Computed properties of ZrPd3B (Pm-3m)

ZrPd3B was built from ZrRh3B (Pm-3m) by replacing Rh by Pd.

Our DFT code relaxed the cell in r2SCAN, with our DFT code's soft PAW datasets, plane waves to 500 eV, Gaussian smearing of 0.1 eV. That geometry also served for RPA@r2SCAN (VASP). A copy was also relaxed with the hybrid HSE06 (our DFT code) and the machine-learned potential MACE-MPA-0.

Computing times, on virtual CPUs of a shared AMD EPYC server
Method | k-points | One run
r2SCAN (our DFT code) | 8×8×8 | 23 s on 1 CPU
r2SCAN (GPAW) | 8×8×8 | not given
rSCAN (GPAW) | 8×8×8 | not given
HSE06 (our DFT code) | 8×8×8 | 30 s on 4 CPUs
RPA@r2SCAN (VASP) | n/a | not given
MACE-MPA-0 | n/a | under 1 s on 1 CPU
One run is the wall time to compute the 5-atom cell from scratch, at fixed geometry with those k-points, plus any analysis of its bands, orbitals and charges, which differs between methods. The RPA's time for a cell covers about twenty starts of its program, on the primitive cell and several k-meshes, which count as one run.

A machine-learned potential finds that this structure, once disturbed, distorts and gains at least 135 meV per atom. The RPA's numerical error is about 5 meV per atom in a crystal with a clear gap and 15 in one without, or at times three times that, so it doesn't resolve smaller differences. HSE06 tends to make a metal's bands too wide and its moments too large, so a GGA is often nearer to measurement. The density of states is a broadened average over interpolated bands, and can be 20% or more from the value at the Fermi level itself.

The crystal is cubic, Pm-3m (No. 221), with a = 4.221 Å. Its sites are B 1b (1/2, 1/2, 1/2); Zr 1a (0, 0, 0); Pd 3c (0, 1/2, 1/2).

Property | Method and value
Formation energy (eV/atom) | r2SCAN gives −0.328, HSE06 gives −0.443, RPA@r2SCAN gives −0.336, MACE-MPA-0 gives −0.361
Volume per atom (Å³) | r2SCAN gives 15.04, HSE06 gives 14.95, MACE-MPA-0 gives 15.47
Bulk modulus (GPa) | MACE-MPA-0 gives 174
Density of states at E_F (states/eV per atom) | r2SCAN gives 0.89, HSE06 gives 0.63
Shear modulus (GPa) | MACE-MPA-0 gives 18
Debye temperature from elasticity (K) | MACE-MPA-0 gives 191

It has no band gap in r2SCAN, and the states at the Fermi level are mainly Zr d and Pd d. It has none in HSE06 either. GAM in the program VASP disagrees on the Debye temperature from elasticity, giving 298 K.

At 0 K, r2SCAN finds it unstable, with imaginary vibration at the zone centre (down to 87i cm⁻¹), though GAM in the program VASP finds no imaginary vibration at the zone centre.